Relaxed structures from a DFT study of C on Hf's site in HfO2 (Pca21)

They can include metastable forms and reference structures, such as a clean host or a free molecule. Learned potentials proposed many of the starting structures, and made any amorphous part.

A periodic cell (CHf31O64, charge +3, net moment 1 μB), relaxed in DD-RSH-CAM:
96
Lattice="10.4923 0 0 5.2462 -10.0601 0 5.2462 0 -10.1175" pbc="T T T"
Hf 15.931 -8.891 -10.108
Hf 13.383 -6.075 -10.062
C 11.103 -7.688 -9.984
Hf 18.459 -6.224 -10.029
O 5.367 -0.078 -9.162
O 14.518 -9.894 -8.863
O 12.08 -0.056 -8.872
O 17.145 -5.252 -8.823
O 11.886 -5.177 -8.817
O 9.267 -4.837 -8.819
O 14.51 -4.82 -8.837
O 6.605 -0.325 -8.815
O 11.143 -7.778 -8.705
O 11.245 -2.758 -8.43
O 8.556 -2.161 -8.354
O 16.385 -7.84 -8.292
O 8.584 -7.238 -8.287
O 13.794 -7.171 -8.289
O 5.935 -2.948 -8.333
O 13.882 -2.079 -8.282
Hf 7.684 -3.834 -7.593
Hf 12.907 -3.788 -7.555
Hf 10.292 -1.2 -7.572
Hf 13.039 -8.839 -7.518
Hf 18.066 -8.77 -7.454
Hf 15.54 -6.169 -7.522
Hf 10.256 -6.103 -7.498
Hf 5.174 -1.428 -7.306
O 9.048 -9.938 -6.516
O 14.281 -9.848 -6.297
O 6.438 -5.189 -6.284
O 11.638 -5.126 -6.291
O 9.026 -4.851 -6.298
O 14.27 -4.827 -6.295
O 6.438 -0.067 -6.346
O 11.604 -0.135 -6.319
O 12.303 -7.758 -5.947
O 6.968 -2.696 -5.94
O 9.695 -2.205 -5.856
O 9.706 -7.237 -5.827
O 14.966 -7.198 -5.761
O 12.311 -2.781 -5.828
O 7.073 -7.865 -5.705
O 4.437 -2.222 -5.651
Hf 10.637 -8.856 -5.051
Hf 13.202 -1.143 -5.075
Hf 15.83 -8.878 -4.98
Hf 8.028 -6.219 -4.993
Hf 13.242 -6.183 -5.011
Hf 5.39 -3.903 -5
Hf 10.63 -3.799 -4.965
Hf 8.028 -1.19 -5.019
O 9.224 -9.868 -3.873
O 14.494 -9.904 -3.757
O 6.627 -5.233 -3.772
O 11.898 -5.19 -3.769
O 9.271 -4.901 -3.782
O 14.516 -4.861 -3.764
O 6.621 -0.194 -3.81
O 11.861 -0.162 -3.837
O 11.23 -7.874 -3.319
O 5.984 -2.869 -3.281
O 8.605 -2.259 -3.348
O 3.293 -2.162 -3.251
O 5.96 -7.915 -3.178
O 8.564 -7.242 -3.215
O 13.862 -7.246 -3.222
O 11.204 -2.848 -3.204
Hf 7.669 -8.998 -2.551
Hf 5.105 -6.207 -2.56
Hf 5.063 -1.181 -2.592
Hf 12.953 -8.95 -2.485
Hf 10.322 -6.246 -2.51
Hf 7.719 -3.873 -2.535
Hf 12.945 -3.86 -2.489
Hf 10.326 -1.139 -2.386
O 1.432 -0.376 -1.351
O 9.141 -9.837 -1.295
O 9.117 -4.83 -1.264
O 6.387 -0.221 -1.26
O 8.919 0.001 -1.261
O 6.492 -5.279 -1.243
O 11.701 -5.268 -1.244
O 3.854 -5.028 -1.229
O 7.132 -2.917 -0.771
O 4.522 -2.256 -0.829
O 12.428 -7.881 -0.735
O 9.712 -7.225 -0.706
O 1.957 -2.961 -0.668
O 9.764 -2.234 -0.709
O 6.968 -7.87 -0.485
O 4.839 -7.309 -0.494
Hf 2.884 -1.23 -0.127
Hf 5.405 -3.911 -0.01
Hf 10.684 -3.874 -0.017
Hf 7.961 -1.292 -0.029

A periodic cell (CHf31O64, charge +2), relaxed in DD-RSH-CAM:
96
Lattice="10.4923 0 0 5.2462 -10.0601 0 5.2462 0 -10.1175" pbc="T T T"
Hf 15.931 -8.898 -10.101
C 11.096 -7.68 -10.004
Hf 18.467 -6.228 -10.032
Hf 13.374 -6.091 -10.049
O 5.259 -0.06 -9
O 14.544 -9.911 -8.858
O 12.124 -0.04 -8.882
O 17.152 -5.265 -8.824
O 11.907 -5.152 -8.814
O 9.281 -4.844 -8.819
O 14.522 -4.836 -8.835
O 6.668 -0.236 -8.796
O 11.164 -7.7 -8.733
O 11.24 -2.76 -8.415
O 16.396 -7.851 -8.291
O 8.587 -7.233 -8.286
O 13.801 -7.199 -8.302
O 5.953 -2.954 -8.332
O 8.561 -2.183 -8.326
O 13.875 -2.096 -8.298
Hf 12.999 -8.885 -7.555
Hf 7.685 -3.85 -7.582
Hf 12.92 -3.783 -7.553
Hf 10.282 -1.211 -7.559
Hf 18.09 -8.775 -7.454
Hf 15.536 -6.19 -7.522
Hf 10.267 -6.114 -7.493
Hf 5.196 -1.358 -7.422
O 9.044 -9.916 -6.459
O 14.274 -9.858 -6.312
O 6.423 -5.202 -6.285
O 11.636 -5.132 -6.285
O 9.03 -4.861 -6.295
O 14.258 -4.846 -6.297
O 6.446 -0.11 -6.297
O 11.613 -0.14 -6.336
O 12.278 -7.771 -5.968
O 7.028 -2.76 -5.887
O 9.702 -7.245 -5.821
O 14.958 -7.207 -5.758
O 12.314 -2.788 -5.826
O 9.712 -2.199 -5.833
O 7.07 -7.86 -5.715
O 4.447 -2.219 -5.703
Hf 13.233 -1.157 -5.082
Hf 10.632 -8.878 -5.049
Hf 15.834 -8.893 -5.003
Hf 8.021 -6.221 -4.993
Hf 13.231 -6.205 -5.021
Hf 5.383 -3.873 -5.02
Hf 10.63 -3.807 -4.963
Hf 8.016 -1.189 -5.025
O 11.864 -0.167 -3.854
O 9.226 -9.878 -3.844
O 14.496 -9.903 -3.777
O 6.628 -5.232 -3.768
O 11.901 -5.2 -3.767
O 9.271 -4.904 -3.776
O 14.516 -4.865 -3.773
O 6.62 -0.202 -3.788
O 11.222 -7.874 -3.323
O 5.966 -2.871 -3.267
O 8.597 -2.26 -3.346
O 3.302 -2.183 -3.268
O 5.954 -7.914 -3.198
O 8.553 -7.248 -3.214
O 13.852 -7.247 -3.225
O 11.208 -2.857 -3.211
Hf 7.656 -9.009 -2.552
Hf 5.102 -6.205 -2.571
Hf 5.051 -1.186 -2.558
Hf 12.945 -8.951 -2.493
Hf 10.312 -6.253 -2.508
Hf 7.713 -3.868 -2.529
Hf 12.944 -3.866 -2.489
Hf 10.318 -1.148 -2.405
O 1.407 -0.383 -1.369
O 9.11 -9.843 -1.272
O 9.098 -4.851 -1.259
O 6.38 -0.212 -1.251
O 8.92 -0.006 -1.297
O 6.475 -5.273 -1.238
O 11.691 -5.269 -1.245
O 3.849 -5.024 -1.233
O 7.126 -2.894 -0.77
O 9.748 -2.279 -0.761
O 4.497 -2.248 -0.804
O 12.429 -7.877 -0.74
O 9.716 -7.236 -0.708
O 1.95 -2.96 -0.671
O 6.954 -7.872 -0.517
O 4.826 -7.315 -0.513
Hf 2.811 -1.203 -0.084
Hf 5.404 -3.887 -0.004
Hf 10.683 -3.882 -0.016
Hf 8.007 -1.28 -0.028

A periodic cell (CHf31O64), relaxed in DD-RSH-CAM:
96
Lattice="10.4923 0 0 5.2462 -10.0601 0 5.2462 0 -10.1175" pbc="T T T"
Hf 13.39 -6.092 -10.051
Hf 10.678 -3.851 -10.107
Hf 15.932 -3.836 -10.094
Hf 7.973 -1.143 -10.116
Hf 13.31 -1.145 -10.088
C 11.081 -7.691 -10.002
Hf 18.47 -6.213 -10.013
O 14.522 -9.887 -8.867
O 11.834 -0.207 -8.884
O 19.626 -9.935 -8.787
O 11.915 -5.21 -8.816
O 17.152 -5.222 -8.821
O 14.556 -4.885 -8.83
O 9.282 -4.835 -8.84
O 6.707 -0.254 -8.761
O 11.114 -7.767 -8.735
O 16.457 -7.878 -8.337
O 13.812 -7.24 -8.325
O 5.954 -2.861 -8.303
O 11.208 -2.868 -8.33
O 13.849 -2.257 -8.332
O 8.601 -2.198 -8.3
O 8.56 -7.17 -8.244
Hf 5.069 -1.109 -7.658
Hf 12.979 -8.977 -7.611
Hf 18.209 -8.934 -7.624
Hf 7.674 -3.817 -7.566
Hf 10.32 -1.198 -7.609
Hf 15.565 -6.249 -7.53
Hf 10.252 -6.113 -7.505
Hf 12.936 -3.84 -7.537
O 14.321 -9.889 -6.355
O 11.714 -0.193 -6.366
O 9.098 -9.857 -6.288
O 6.414 -5.212 -6.297
O 11.644 -5.177 -6.268
O 9.041 -4.862 -6.312
O 14.275 -4.89 -6.302
O 6.444 -0.157 -6.31
O 12.32 -7.827 -5.938
O 7.137 -7.888 -5.785
O 9.76 -7.219 -5.794
O 14.993 -7.237 -5.763
O 7.152 -2.859 -5.772
O 12.388 -2.847 -5.774
O 4.529 -2.183 -5.817
O 9.788 -2.181 -5.796
Hf 15.923 -8.916 -5.07
Hf 5.394 -3.83 -5.061
Hf 13.309 -1.192 -5.073
Hf 10.656 -8.899 -5.047
Hf 8.022 -6.249 -5.025
Hf 13.249 -6.233 -5.032
Hf 10.653 -3.812 -4.973
Hf 8.052 -1.19 -5.043
O 11.908 -0.179 -3.871
O 9.266 -9.897 -3.769
O 14.537 -9.887 -3.835
O 6.65 -5.225 -3.778
O 11.927 -5.213 -3.756
O 9.287 -4.893 -3.783
O 14.544 -4.859 -3.791
O 6.659 -0.195 -3.799
O 11.226 -7.862 -3.301
O 5.962 -2.862 -3.258
O 3.34 -2.213 -3.278
O 8.612 -2.235 -3.315
O 5.979 -7.905 -3.24
O 8.563 -7.243 -3.221
O 13.868 -7.228 -3.222
O 11.221 -2.868 -3.196
Hf 7.671 -9.008 -2.561
Hf 5.128 -6.188 -2.594
Hf 12.959 -8.927 -2.519
Hf 10.319 -6.226 -2.521
Hf 12.956 -3.876 -2.477
Hf 7.707 -3.838 -2.517
Hf 5.067 -1.196 -2.504
Hf 10.324 -1.134 -2.442
O 14.184 -10.048 -1.385
O 1.385 -0.349 -1.385
O 9.108 -4.809 -1.251
O 6.394 -0.155 -1.275
O 9.083 -9.837 -1.239
O 6.484 -5.254 -1.245
O 11.686 -5.251 -1.23
O 3.851 -5.025 -1.247
O 4.504 -2.22 -0.759
O 12.457 -7.884 -0.716
O 9.713 -7.222 -0.735
O 1.962 -2.942 -0.661
O 7.147 -2.859 -0.744
O 9.807 -2.191 -0.704
O 6.951 -7.854 -0.51
O 4.821 -7.311 -0.522
Hf 10.65 -8.902 0

A periodic cell (CHf31O64, charge -1, net moment 1 μB), relaxed in DD-RSH-CAM:
96
Lattice="10.4923 0 0 5.2462 -10.0601 0 5.2462 0 -10.1175" pbc="T T T"
Hf 15.911 -3.866 -10.09
Hf 10.679 -3.83 -10.093
Hf 13.306 -1.139 -10.089
C 11.253 -7.47 -10.013
Hf 18.519 -6.225 -10.026
Hf 13.297 -6.144 -10.05
O 14.508 -9.882 -8.87
O 11.832 -0.197 -8.882
O 19.618 -9.946 -8.773
O 17.177 -5.236 -8.831
O 11.931 -5.135 -8.788
O 14.557 -4.9 -8.829
O 9.304 -4.845 -8.833
O 6.706 -0.291 -8.751
O 11.2 -7.749 -8.699
O 16.458 -7.881 -8.332
O 8.584 -7.178 -8.254
O 13.817 -7.241 -8.313
O 5.945 -2.884 -8.297
O 11.214 -2.833 -8.321
O 13.857 -2.257 -8.342
O 8.603 -2.208 -8.302
Hf 5.069 -1.117 -7.655
Hf 12.942 -8.963 -7.631
Hf 18.211 -8.931 -7.623
Hf 7.678 -3.83 -7.569
Hf 10.309 -1.179 -7.607
Hf 15.562 -6.244 -7.547
Hf 10.29 -6.14 -7.526
Hf 12.952 -3.828 -7.53
O 14.304 -9.882 -6.358
O 11.705 -0.186 -6.36
O 9.085 -9.862 -6.283
O 6.417 -5.211 -6.302
O 11.653 -5.183 -6.266
O 9.047 -4.862 -6.309
O 14.282 -4.884 -6.295
O 6.43 -0.152 -6.308
O 12.323 -7.832 -5.921
O 7.139 -7.882 -5.791
O 9.766 -7.217 -5.799
O 14.997 -7.225 -5.761
O 7.148 -2.856 -5.78
O 12.384 -2.845 -5.762
O 4.517 -2.189 -5.813
O 9.784 -2.174 -5.795
Hf 15.919 -8.906 -5.069
Hf 5.394 -3.837 -5.055
Hf 13.302 -1.184 -5.056
Hf 10.646 -8.897 -5.041
Hf 8.023 -6.242 -5.029
Hf 13.253 -6.23 -5.029
Hf 10.645 -3.822 -4.984
Hf 8.045 -1.185 -5.049
O 11.903 -0.165 -3.862
O 9.271 -9.903 -3.767
O 14.533 -9.882 -3.838
O 6.655 -5.223 -3.777
O 11.922 -5.212 -3.761
O 9.284 -4.89 -3.78
O 14.54 -4.859 -3.785
O 6.659 -0.189 -3.8
O 11.222 -7.865 -3.292
O 5.954 -2.856 -3.265
O 3.332 -2.208 -3.269
O 8.602 -2.231 -3.322
O 5.973 -7.892 -3.247
O 8.566 -7.249 -3.237
O 13.858 -7.22 -3.213
O 11.208 -2.872 -3.206
Hf 5.121 -6.188 -2.559
Hf 7.646 -8.987 -2.518
Hf 12.958 -8.926 -2.517
Hf 10.305 -6.229 -2.505
Hf 12.944 -3.876 -2.476
Hf 7.704 -3.84 -2.511
Hf 5.065 -1.191 -2.502
Hf 10.316 -1.145 -2.451
O 1.389 -0.399 -1.4
O 8.931 0.001 -1.393
O 6.463 -5.196 -1.259
O 6.389 -0.143 -1.277
O 9.085 -9.849 -1.244
O 11.678 -5.25 -1.237
O 3.83 -4.98 -1.248
O 9.07 -4.835 -1.25
O 7.136 -2.833 -0.751
O 4.502 -2.209 -0.753
O 12.474 -7.889 -0.712
O 9.741 -7.216 -0.732
O 1.951 -2.954 -0.654
O 9.794 -2.214 -0.715
O 7.074 -7.946 -0.581
O 4.885 -7.222 -0.559
Hf 10.639 -8.892 -0.001
Hf 2.721 -1.155 -0.004

A periodic cell (CHf31O64, charge -2), relaxed in DD-RSH-CAM:
96
Lattice="10.4923 0 0 5.2462 -10.0601 0 5.2462 0 -10.1175" pbc="T T T"
Hf 18.474 -6.187 -10.086
Hf 10.643 -3.827 -10.112
Hf 15.921 -3.83 -10.094
Hf 13.343 -6.102 -10.038
C 10.79 -7.287 -9.894
O 14.507 -9.892 -8.909
O 9.273 -4.859 -8.904
O 11.827 -0.213 -8.912
O 19.616 -9.941 -8.841
O 11.943 -5.165 -8.824
O 17.151 -5.227 -8.846
O 14.561 -4.897 -8.844
O 6.71 -0.266 -8.794
O 13.866 -2.26 -8.355
O 16.426 -7.911 -8.322
O 8.525 -7.184 -8.259
O 5.97 -2.876 -8.304
O 11.215 -2.862 -8.332
O 8.609 -2.216 -8.341
O 13.758 -7.214 -8.236
Hf 18.221 -8.953 -7.655
Hf 5.098 -1.086 -7.696
Hf 12.922 -8.978 -7.559
Hf 10.341 -6.347 -7.615
Hf 7.733 -3.867 -7.591
Hf 12.959 -3.85 -7.554
Hf 10.308 -1.192 -7.639
Hf 15.575 -6.251 -7.55
O 11.089 -8.178 -7.356
O 14.375 -9.91 -6.373
O 9.1 -4.885 -6.356
O 11.742 -0.225 -6.403
O 9.116 -9.89 -6.346
O 11.724 -5.298 -6.301
O 6.461 -5.242 -6.332
O 14.339 -4.867 -6.33
O 6.536 -0.33 -6.292
O 7.184 -7.931 -5.777
O 7.2 -2.928 -5.759
O 12.398 -2.899 -5.782
O 4.537 -2.195 -5.834
O 9.797 -2.213 -5.821
O 15.079 -7.187 -5.743
O 9.767 -7.125 -5.566
O 12.624 -8.047 -5.454
Hf 10.734 -8.851 -5.182
Hf 15.924 -8.927 -5.114
Hf 10.648 -3.902 -5.057
Hf 5.422 -3.842 -5.098
Hf 8.061 -1.204 -5.061
Hf 13.319 -1.202 -5.123
Hf 8.026 -6.232 -5.049
Hf 13.294 -6.221 -5.017
O 14.545 -9.889 -3.859
O 11.893 -0.205 -3.923
O 9.254 -9.876 -3.847
O 6.637 -5.215 -3.795
O 11.904 -5.228 -3.773
O 9.263 -4.872 -3.791
O 14.534 -4.846 -3.826
O 6.638 -0.223 -3.803
O 5.966 -7.92 -3.269
O 5.939 -2.86 -3.277
O 3.322 -2.184 -3.295
O 8.589 -2.22 -3.293
O 11.14 -7.911 -3.208
O 11.186 -2.874 -3.245
O 8.482 -7.188 -3.125
O 13.853 -7.17 -3.149
Hf 7.686 -9.027 -2.656
Hf 12.925 -8.907 -2.58
Hf 5.114 -6.187 -2.611
Hf 5.075 -1.162 -2.561
Hf 10.274 -6.241 -2.524
Hf 7.689 -3.837 -2.527
Hf 12.922 -3.848 -2.519
Hf 10.318 -1.132 -2.475
O 14.153 -10.049 -1.436
O 1.388 -0.301 -1.427
O 9.075 -9.805 -1.294
O 6.441 -5.222 -1.26
O 3.821 -4.927 -1.3
O 9.076 -4.808 -1.252
O 6.385 -0.159 -1.295
O 11.664 -5.242 -1.246
O 7.142 -2.852 -0.756
O 4.509 -2.176 -0.774
O 12.42 -7.887 -0.717
O 4.633 -7.225 -0.671
O 9.677 -7.218 -0.683
O 1.935 -2.913 -0.702
O 9.814 -2.174 -0.715
O 6.695 -7.671 -0.22
Hf 10.645 -8.906 -0.024
Hf 2.726 -1.116 -0.033
Hf 8.054 -1.139 -0.012

A periodic cell (CHf31O64, charge -3, net moment 1 μB), relaxed in DD-RSH-CAM:
96
Lattice="10.4923 0 0 5.2462 -10.0601 0 5.2462 0 -10.1175" pbc="T T T"
C 11.139 -7.403 -10.097
Hf 18.551 -6.212 -10.094
Hf 15.889 -3.873 -10.089
Hf 10.643 -3.804 -10.09
Hf 13.173 -6.191 -10.032
O 14.507 -9.893 -8.897
O 17.185 -5.249 -8.859
O 9.308 -4.878 -8.889
O 11.832 -0.196 -8.899
O 19.614 -9.955 -8.822
O 11.938 -5.084 -8.773
O 14.55 -4.92 -8.835
O 6.71 -0.281 -8.77
O 13.874 -2.259 -8.363
O 16.426 -7.9 -8.32
O 8.605 -7.202 -8.296
O 13.693 -7.243 -8.262
O 5.955 -2.894 -8.296
O 11.221 -2.819 -8.314
O 8.611 -2.228 -8.332
Hf 18.226 -8.942 -7.659
Hf 5.087 -1.094 -7.679
Hf 10.379 -6.32 -7.574
Hf 15.557 -6.239 -7.569
Hf 7.72 -3.875 -7.598
Hf 10.303 -1.175 -7.624
Hf 12.892 -8.985 -7.541
Hf 12.979 -3.826 -7.535
O 11.065 -8.168 -7.321
O 14.354 -9.908 -6.362
O 9.1 -4.882 -6.357
O 11.734 -0.211 -6.383
O 9.101 -9.88 -6.334
O 11.728 -5.292 -6.275
O 6.445 -5.237 -6.339
O 14.334 -4.863 -6.316
O 6.512 -0.328 -6.268
O 7.181 -7.903 -5.818
O 15.051 -7.193 -5.776
O 7.195 -2.925 -5.768
O 12.393 -2.881 -5.761
O 4.516 -2.194 -5.829
O 9.791 -2.203 -5.804
O 9.777 -7.098 -5.568
O 12.608 -8.04 -5.424
Hf 10.714 -8.843 -5.153
Hf 15.924 -8.908 -5.109
Hf 5.417 -3.833 -5.086
Hf 13.311 -1.17 -5.078
Hf 8.021 -6.228 -5.036
Hf 13.29 -6.214 -4.997
Hf 10.648 -3.89 -5.039
Hf 8.049 -1.202 -5.049
O 14.537 -9.876 -3.857
O 11.888 -0.161 -3.887
O 9.268 -9.877 -3.835
O 6.646 -5.192 -3.791
O 11.901 -5.213 -3.766
O 9.26 -4.851 -3.781
O 14.531 -4.833 -3.815
O 6.641 -0.209 -3.79
O 5.945 -7.87 -3.34
O 5.932 -2.836 -3.285
O 3.31 -2.179 -3.278
O 8.575 -2.21 -3.292
O 11.14 -7.903 -3.184
O 8.494 -7.192 -3.18
O 11.177 -2.866 -3.246
O 13.841 -7.152 -3.136
Hf 12.925 -8.895 -2.569
Hf 5.109 -6.169 -2.58
Hf 5.058 -1.141 -2.553
Hf 7.613 -8.951 -2.543
Hf 10.249 -6.239 -2.493
Hf 7.686 -3.834 -2.506
Hf 12.908 -3.845 -2.499
Hf 10.304 -1.141 -2.476
O 14.15 -10.053 -1.433
O 1.373 -0.387 -1.417
O 9.067 -9.82 -1.282
O 11.648 -5.237 -1.251
O 6.409 -5.141 -1.264
O 3.797 -4.894 -1.291
O 6.377 -0.141 -1.287
O 9.015 -4.844 -1.237
O 6.98 -7.846 -0.776
O 7.123 -2.814 -0.752
O 4.499 -2.169 -0.763
O 12.452 -7.894 -0.699
O 4.774 -7.164 -0.724
O 9.706 -7.205 -0.681
O 1.923 -2.932 -0.675
O 9.788 -2.212 -0.728
Hf 10.627 -8.886 -0.024
Hf 2.721 -1.133 -0.029
Hf 8.05 -1.128 -0.007

A periodic cell (CHf31O64, charge -4, net moment 2 μB), relaxed in DD-RSH-CAM:
96
Lattice="10.4923 0 0 5.2462 -10.0601 0 5.2462 0 -10.1175" pbc="T T T"
Hf 13.196 -6.25 -10.115
Hf 10.634 -3.903 -10.093
Hf 15.883 -3.886 -10.095
Hf 18.545 -6.2 -10.044
C 10.448 -6.845 -9.865
O 14.497 -9.884 -8.905
O 17.116 -5.254 -8.859
O 11.815 -0.218 -8.902
O 19.589 -9.939 -8.822
O 11.956 -5.116 -8.818
O 14.539 -4.898 -8.839
O 9.162 -4.698 -8.828
O 6.691 -0.278 -8.783
O 13.853 -2.247 -8.36
O 16.389 -7.933 -8.298
O 13.699 -7.238 -8.292
O 5.934 -2.88 -8.305
O 11.196 -2.853 -8.305
O 8.558 -2.152 -8.259
O 8.45 -7.138 -8.174
Hf 5.073 -1.081 -7.689
Hf 12.889 -8.977 -7.565
Hf 18.193 -8.952 -7.645
Hf 10.308 -6.313 -7.618
Hf 15.543 -6.236 -7.59
Hf 7.681 -3.851 -7.59
Hf 12.967 -3.846 -7.562
Hf 10.293 -1.189 -7.632
O 11.077 -8.134 -7.433
O 14.354 -9.903 -6.361
O 11.731 -0.217 -6.386
O 9.097 -9.876 -6.332
O 11.712 -5.28 -6.305
O 6.425 -5.222 -6.348
O 9.079 -4.864 -6.33
O 14.32 -4.869 -6.323
O 6.5 -0.31 -6.276
O 7.171 -7.917 -5.799
O 15.049 -7.195 -5.782
O 12.404 -2.883 -5.763
O 4.52 -2.195 -5.833
O 9.803 -2.194 -5.789
O 7.185 -2.907 -5.74
O 9.78 -7.124 -5.609
O 12.587 -8.03 -5.483
Hf 10.711 -8.853 -5.15
Hf 15.929 -8.916 -5.107
Hf 8.037 -6.236 -5.054
Hf 10.656 -3.891 -5.056
Hf 5.412 -3.835 -5.087
Hf 8.057 -1.191 -5.051
Hf 13.311 -1.173 -5.066
Hf 13.289 -6.223 -5.024
O 11.883 -0.18 -3.887
O 9.313 -9.909 -3.842
O 14.541 -9.872 -3.848
O 6.66 -5.203 -3.813
O 11.914 -5.222 -3.779
O 14.542 -4.851 -3.813
O 9.28 -4.846 -3.785
O 6.667 -0.211 -3.783
O 5.959 -7.873 -3.349
O 5.94 -2.854 -3.282
O 3.326 -2.195 -3.274
O 8.588 -2.208 -3.295
O 11.17 -7.911 -3.2
O 8.568 -7.2 -3.25
O 13.846 -7.174 -3.181
O 11.194 -2.88 -3.235
Hf 5.118 -6.198 -2.598
Hf 7.656 -8.907 -2.503
Hf 12.947 -8.902 -2.549
Hf 10.291 -6.234 -2.515
Hf 12.922 -3.853 -2.49
Hf 7.697 -3.839 -2.523
Hf 5.074 -1.164 -2.533
Hf 10.332 -1.138 -2.48
O 1.402 -0.404 -1.417
O 8.92 -0.012 -1.428
O 9.125 -9.858 -1.292
O 6.436 -5.169 -1.317
O 11.682 -5.222 -1.266
O 3.829 -4.915 -1.276
O 9.034 -4.863 -1.259
O 6.406 -0.156 -1.282
O 7.31 -7.831 -0.897
O 4.605 -7.314 -0.812
O 7.124 -2.842 -0.756
O 12.455 -7.898 -0.678
O 9.831 -7.154 -0.672
O 1.934 -2.941 -0.662
O 4.507 -2.208 -0.741
O 9.791 -2.22 -0.729
Hf 10.637 -8.889 -0.023
Hf 2.73 -1.135 -0.024
Hf 8.042 -1.147 -0.013

A periodic cell (CHf31O64, charge +1, net moment 1 μB), relaxed in DD-RSH-CAM:
96
Lattice="10.4923 0 0 5.2462 -10.0601 0 5.2462 0 -10.1175" pbc="T T T"
Hf 15.9 -8.904 -10.115
Hf 13.387 -6.084 -10.055
C 11.086 -7.695 -10.017
Hf 18.464 -6.22 -10.023
O 14.54 -9.895 -8.861
O 11.895 -0.167 -8.867
O 19.684 -9.973 -8.816
O 11.907 -5.206 -8.818
O 17.146 -5.237 -8.829
O 9.283 -4.855 -8.835
O 14.527 -4.832 -8.831
O 11.108 -7.788 -8.748
O 6.719 -0.269 -8.738
O 11.231 -2.84 -8.364
O 16.437 -7.865 -8.321
O 8.572 -7.204 -8.264
O 13.806 -7.222 -8.328
O 5.946 -2.901 -8.298
O 8.607 -2.213 -8.305
O 13.832 -2.105 -8.281
Hf 12.993 -8.967 -7.604
Hf 18.139 -8.869 -7.554
Hf 7.691 -3.84 -7.567
Hf 5.172 -1.19 -7.586
Hf 10.319 -1.199 -7.598
Hf 15.546 -6.222 -7.531
Hf 10.27 -6.122 -7.501
Hf 12.927 -3.809 -7.546
O 9.09 -9.867 -6.335
O 14.31 -9.886 -6.338
O 6.421 -5.216 -6.3
O 11.652 -5.15 -6.286
O 9.049 -4.871 -6.314
O 14.274 -4.87 -6.307
O 6.459 -0.154 -6.284
O 11.684 -0.176 -6.348
O 12.299 -7.808 -5.962
O 7.123 -7.884 -5.781
O 9.75 -7.224 -5.798
O 14.985 -7.226 -5.767
O 7.141 -2.848 -5.797
O 12.383 -2.828 -5.79
O 4.543 -2.181 -5.802
O 9.782 -2.185 -5.801
Hf 5.4 -3.846 -5.053
Hf 13.299 -1.175 -5.082
Hf 10.652 -8.897 -5.042
Hf 15.893 -8.912 -5.048
Hf 8.026 -6.241 -5.022
Hf 13.248 -6.228 -5.038
Hf 10.653 -3.808 -4.971
Hf 8.049 -1.201 -5.031
O 11.904 -0.18 -3.864
O 9.259 -9.896 -3.788
O 14.533 -9.897 -3.812
O 6.646 -5.232 -3.783
O 11.923 -5.211 -3.768
O 9.279 -4.897 -3.789
O 14.539 -4.864 -3.791
O 6.652 -0.199 -3.789
O 11.226 -7.868 -3.303
O 5.968 -2.872 -3.262
O 3.339 -2.212 -3.291
O 8.611 -2.241 -3.306
O 5.975 -7.912 -3.235
O 8.563 -7.245 -3.225
O 13.866 -7.241 -3.233
O 11.221 -2.872 -3.193
Hf 7.672 -9.01 -2.56
Hf 5.122 -6.197 -2.597
Hf 12.954 -8.936 -2.519
Hf 10.317 -6.234 -2.522
Hf 7.711 -3.859 -2.535
Hf 12.961 -3.874 -2.484
Hf 5.061 -1.205 -2.521
Hf 10.329 -1.146 -2.428
O 14.179 -10.051 -1.356
O 1.386 -0.347 -1.37
O 9.113 -4.819 -1.26
O 6.394 -0.19 -1.26
O 9.09 -9.84 -1.246
O 6.481 -5.266 -1.25
O 11.696 -5.26 -1.244
O 3.854 -5.03 -1.243
O 7.147 -2.891 -0.752
O 4.501 -2.234 -0.774
O 12.449 -7.894 -0.72
O 9.719 -7.22 -0.727
O 1.955 -2.942 -0.664
O 9.784 -2.21 -0.698
O 6.958 -7.851 -0.519
O 4.821 -7.322 -0.537
Hf 5.412 -3.871 0.001
Hf 10.692 -3.857 -0.005
Hf 2.745 -1.152 0
Hf 8 -1.201 -0.037
